Relaxed structures: HgPSe3

Biaxial strain was applied to HgPSe3 in the (001) plane. Positive strain is tensile. Indices refer to the conventional cell of the ordered crystal (C2/m). The atoms and the rest of the lattice relaxed, so that the only stress is the imposed one.

HgPSe3 (C2/m), -1% biaxial strain in the (001) plane, relaxed in PBE+D3(BJ) (VASP):
{"group": "C2/m", "cell": {"a": 6.54, "b": 11.238, "c": 7.077, "beta": 108.07}, "sites": [["Hg", "4g", 0, 0.324, 0], ["P", "4i", 0.0476, 0, 0.1715], ["Se", "4i", 0.2484, 0.5, 0.2537], ["Se", "8j", 0.2387, 0.1605, 0.2813]]}

HgPSe3 (C2/m), +1% biaxial strain in the (001) plane, relaxed in PBE+D3(BJ) (VASP):
{"group": "C2/m", "cell": {"a": 6.672, "b": 11.466, "c": 7.026, "beta": 109.0}, "sites": [["Hg", "4g", 0, 0.3226, 0], ["P", "4i", 0.0471, 0, 0.1724], ["Se", "4i", 0.2499, 0.5, 0.2488], ["Se", "8j", 0.2354, 0.1584, 0.2826]]}

HgPSe3 (C2/m), +2% biaxial strain in the (001) plane, relaxed in PBE+D3(BJ) (VASP):
{"group": "C2/m", "cell": {"a": 6.738, "b": 11.579, "c": 6.991, "beta": 109.48}, "sites": [["Hg", "4g", 0, 0.3217, 0], ["P", "4i", 0.0465, 0, 0.1732], ["Se", "4i", 0.25, 0.5, 0.246], ["Se", "8j", 0.2333, 0.1574, 0.2842]]}

HgPSe3 (C2/m), +2% biaxial strain in the (001) plane, other dimensions held, relaxed in PBE+D3(BJ) (VASP):
{"group": "C2/m", "cell": {"a": 6.738, "b": 11.579, "c": 7.065, "beta": 108.86}, "sites": [["Hg", "4g", 0, 0.3222, 0], ["P", "4i", 0.0451, 0, 0.1712], ["Se", "4i", 0.2483, 0.5, 0.2443], ["Se", "8j", 0.2307, 0.1575, 0.2803]]}
